Crystal record: In3GaAl8As12 (Cm)

In3GaAl8As12 was built from InAl2As3 (Cc) by rearranging the Al and In atoms into a pattern of space group Imm2, then replacing 25% of the In by Ga in an ordered pattern.

r2SCAN: meta-GGA DFT (VASP), gave the structure
HSE06: hybrid DFT (VASP), at the r2SCAN geometry
PBEsol: plane-wave DFT (GPAW), relaxed for itself

Computing times, on virtual CPUs of a shared Intel Xeon server
Method | k-points | One run
r2SCAN (VASP) | 3×2×2 | not given
r2SCAN (GPAW) | 3×2×2 | 7.1 min on 4 CPUs
PBEsol (GPAW) | 3×2×2 | 5.1 min on 2 CPUs
r2SCAN-L (VASP) | 3×2×2 | not given
SCAN (GPAW) | 3×2×2 | 7.3 min on 4 CPUs
DD-r2SCANH (VASP) | 2×1×1 | not given
HSE06 (VASP) | 3×2×2 | not given
One run is the wall time to compute the 24-atom cell from scratch, at fixed geometry with those k-points, plus any analysis of its bands, orbitals and charges, which differs between methods. One run of DD-r2SCANH (VASP) leaves out the run for its permittivity. Semilocal runs correct the energies, forces and stresses of HSE06 (VASP) for a coarse k-mesh, and a single run's time leaves them out.

The HSE06 k-mesh is coarse, which can put its gap about 0.05 eV off.

Monoclinic, Cm (No. 8), with a = 13.549 Å, b = 12.264 Å, c = 7.072 Å, β = 100.1°
Al 4b (0.0842, 0.3330, 0.999), 4b (0.3368, 0.3289, 0.750), 4b (0.0888, 0.1679, 0.503), 4b (0.3361, 0.1670, 0.251)
Ga 2a (0.3360, 0, 0.750)
In 2a (0.5843, 0, 0.503), 2a (0.8372, 0, 0.251), 2a (0.0890, 0, 0.000)
As 4b (0.4039, 0.3245, 0.447), 4b (0.1513, 0.1767, 0.197), 4b (0.3984, 0.1655, 0.940), 4b (0.1525, 0.3252, 0.699), 2a (0.6417, 0, 0.169), 2a (0.8935, 0, 0.915), 2a (0.1519, 0, 0.672), 2a (0.3882, 0, 0.434)

Property | Method and value
Band gap (eV) | r2SCAN gives 1.71, HSE06 gives 1.99, PBEsol gives 1.11
Formation energy (eV/atom) | r2SCAN gives −0.550, PBEsol gives −0.358
Volume per atom (Å³) | r2SCAN gives 24.10, PBEsol gives 24.10
Harmonic-mean electron mass (m_e) | PBEsol gives 0.077

In r2SCAN the gap is direct in this ordered cell; the valence edge is mainly As p; the conduction edge is mainly As s and Al s. The tight-binding model GFN1-xTB has no result, as it failed a test of convergence.

At 0 K, the machine-learned potential PET-OMAD-S finds no imaginary vibration in a supercell of 48 atoms.